Computed properties of LuCoAl2 (Cmcm)

LuCoAl2 was derived from DyNiAl2 (Cmcm) by replacing Ni by Co, then replacing Dy by Lu.

Method
Our DFT code relaxed the cell in PBEsol, with our DFT code's soft PAW datasets, plane waves to 420 eV, Gaussian smearing of 0.1 eV. A copy was also relaxed with the hybrid HSE06 (our DFT code) and the machine-learned potential PET-OMat-S.

Computing times, on virtual CPUs of a shared AMD EPYC server
Method | k-points | One run
PBEsol (our DFT code) | 10×10×5 | 57 s on 1 CPU
r2SCAN-L (VASP) | 10×10×5 | not given
r2SCAN (our DFT code) | 10×10×5 | 77 s on 1 CPU
OFR2 (VASP) | 10×10×5 | not given
HSE06 (our DFT code) | 8×8×4 | 1.9 min on 16 CPUs
PET-OMat-S | n/a | under 1 s on 1 CPU
PBEsol+DMFT (w2dynamics) | 10×10×6 | not given
One run is the wall time to compute the 8-atom cell from scratch, at fixed geometry with those k-points, plus any analysis of its bands, orbitals and charges, which differs between methods. DMFT's k-points and times are for primitive cells, which can have fewer atoms, and one run covers its bands and all the iterations of its loop.

The properties listed below are for a state with no moment on Co. HSE06 tends to make a metal's bands too wide and its moments too large, so a GGA is often nearer to measurement. The density of states is a broadened average over interpolated bands, and can be 20% or more from the value at the Fermi level itself.

Structure
The crystal is orthorhombic (Cmcm). Its primitive cell in POSCAR format:
LuCoAl2
1.0
1.9826 -4.7703 0
1.9826 4.7703 0
0 0 6.9365
Al Co Lu
4 2 2
Direct
0.6549 0.3451 0.055
0.3451 0.6549 0.945
0.3451 0.6549 0.555
0.6549 0.3451 0.445
0.2164 0.7836 0.25
0.7836 0.2164 0.75
0.9372 0.0628 0.25
0.0628 0.9372 0.75

Properties
Property | PBEsol | HSE06 | PET-OMat-S
Formation energy (eV/atom) | −0.549 | −0.426 | −0.545
Volume per atom (Å³) | 16.40 | 16.82 | 16.91
Bulk modulus (GPa) | 105 | n/a | 96
Density of states at E_F (states/eV per atom) | 0.67 | 0.49 | n/a
Shear modulus (GPa) | 54 | n/a | 47
Debye temperature from elasticity (K) | 356 | n/a | 333
Highest phonon at Γ (cm⁻¹) | 352 | n/a | 336

It has no band gap in PBEsol, and the states at the Fermi level are mainly Co d and Lu d. It has none in HSE06 either. Dynamical mean-field theory (PBEsol+DMFT in w2dynamics; U = 7.3 eV and J = 0.88 eV on Co d; no 4f states) describes the paramagnet at 600 K. Such results depend on U and J. The paramagnet is a Fermi liquid. It has a mass enhancement of 1.1 and no large unscreened d moment.

Stability
At 0 K, PBEsol finds no imaginary vibration at the zone centre.